Crystal record: BaSrTiPbO6 (F-43m)

BaSrTiPbO6 was built from BaTiO3 (Amm2) by replacing 50% of the Ti by Hf in an ordered pattern, then replacing 50% of the Ba by Sr in an ordered pattern, then replacing Hf by Pb.

We optimised the atoms and lattice with plane-wave PBEsol in Quantum ESPRESSO, keeping the symmetry. We then ran the hybrid HSE06 (VASP) and r2SCAN (VASP) on the result. For comparison we relaxed it with the machine-learned potential MACE-MPA-0.

Computing times, on virtual CPUs of a shared server
Method | k-points | One run
PBEsol (Quantum ESPRESSO) | 6×6×6 | 3.3 min on 2 CPUs
r2SCAN (VASP) | 6×6×6 | not given
HSE06 (VASP) | 3×3×3 | not given
MACE-MPA-0 | n/a | under 1 s on 1 CPU
One run is the wall time to compute the 10-atom cell from scratch, at fixed geometry with those k-points, plus any analysis of its bands, orbitals and charges, which differs between methods.

A machine-learned potential finds that this structure, once disturbed, distorts and gains at least 13 meV per atom. The HSE06 k-mesh misses a band edge, which was reached by a step of 0.57 eV along the PBEsol bands. Spin-orbit coupling is left out of the properties listed below, though the crystal holds Pb.

Cubic, F-43m (No. 216), with a = 8.175 Å
O 24f (0, 0, 0.238)
Pb 4b (0, 0, 1/2)
Ti 4a (0, 0, 0)
Sr 4c (1/4, 1/4, 1/4)
Ba 4d (1/4, 1/4, 3/4)

Ti has 6 O at 1.95 Å; Pb has 6 O at 2.14 Å.

Property | Method and value
Band gap (eV) | PBEsol gives 1.78, HSE06 gives 3.19, r2SCAN gives 2.09
Formation energy (eV/atom) | PBEsol gives −2.483, MACE-MPA-0 gives −2.515
Volume per atom (Å³) | PBEsol gives 13.66, MACE-MPA-0 gives 14.25
Bulk modulus (GPa) | MACE-MPA-0 gives 135
Harmonic-mean electron mass (m_e) | r2SCAN gives 0.368
Harmonic-mean hole mass (m_e) | r2SCAN gives 1.16

In PBEsol the gap is indirect; the valence edge is mainly O p; the conduction edge is mainly Ti d and Pb s.

At 0 K, MACE-MPA-0 finds it unstable, with imaginary vibration at the zone centre (down to 127i cm⁻¹).